Relaxed structures: Zn4AlGaO7

In Zn4AlGaO7, every Zn atom was replaced by Mg or Cu. Each began in the structure of Zn4AlGaO7, and the atoms and the lattice relaxed within its symmetry.

Mg4AlGaO7 (P63/mmc), relaxed in PBEsol (VASP):
{"group": "P6_3/mmc", "cell": {"a": 3.198, "c": 32.335}, "sites": [["Al", "2a", 0, 0, 0], ["Ga", "2c", "1/3", "2/3", 0.25], ["Mg", "4e", 0, 0, 0.1701], ["Mg", "4f", "1/3", "2/3", 0.0889], ["O", "2b", 0, 0, 0.25], ["O", "4e", 0, 0, 0.1092], ["O", "4f", "1/3", "2/3", 0.0278], ["O", "4f", "1/3", "2/3", 0.1888]]}

Cu4AlGaO7 (P63/mmc), spin-polarized, relaxed in PBEsol (VASP) (doubtful):
{"group": "P6_3/mmc", "cell": {"a": 3.098, "c": 33.271}, "sites": [["Al", "2a", 0, 0, 0], ["Cu", "4e", 0, 0, 0.1662], ["Cu", "4f", "1/3", "2/3", 0.0862], ["Ga", "2c", "1/3", "2/3", 0.25], ["O", "2b", 0, 0, 0.25], ["O", "4e", 0, 0, 0.1087], ["O", "4f", "1/3", "2/3", 0.0273], ["O", "4f", "1/3", "2/3", 0.1885]]}
